Crystal record: Ta2HfAlC2 (P-6m2)

Ta2HfAlC2 was modelled from Ta2NbAlC2 (P-6m2; itself made from Ta3AlC2 by substitution) by replacing Nb by Hf.

Method
VASP relaxed the cell in PBE, with PBE PAW potentials (C, Al, Hf_pv, Ta_pv), a 520 eV cutoff, Gaussian smearing of 0.1 eV. A copy was also relaxed with the machine-learned potential PET-OMAD-S.

Computing times, on virtual CPUs of a shared server
Method | k-points | One run
PBE (VASP) | 11×11×2 | 5.6 min on 1 CPU
revTPSS (VASP) | 11×11×2 | 19 min on 4 CPUs
PET-OMAD-S | n/a | under 1 s on 1 CPU
One run is the wall time to compute the 12-atom cell from scratch, at fixed geometry with those k-points, plus any analysis of its bands, orbitals and charges, which differs between methods.

The density of states is a broadened average over interpolated bands, and can be 20% or more from the value at the Fermi level itself. The formation energy's elemental references include diamond-cubic C.

Structure
The crystal is hexagonal (P-6m2). Its primitive cell in POSCAR format:
Ta2HfAlC2
1.0
3.1882 0 0
-1.5941 2.761 0
0 0 19.1553
C Al Hf Ta
4 2 2 4
Direct
0.6667 0.3333 0.176
0.6667 0.3333 0.824
0.3333 0.6667 0.3124
0.3333 0.6667 0.6876
0 0 0
0 0 0.5
0.6667 0.3333 0.3777
0.6667 0.3333 0.6223
0.3333 0.6667 0.8846
0.3333 0.6667 0.1154
0 0 0.2441
0 0 0.7559

Properties
Property | PBE | PET-OMAD-S
Formation energy (eV/atom) | −0.671 | −0.689
Volume per atom (Å³) | 14.05 | 13.73
Bulk modulus (GPa) | n/a | 179
Density of states within 0.4 eV of E_F (states/eV per atom) | 0.37 | n/a

It has no band gap in PBE, and the states at the Fermi level are mainly Ta d and Hf d.

Stability
At 0 K, PET-OMAD-S finds no imaginary vibration in a supercell of 48 atoms.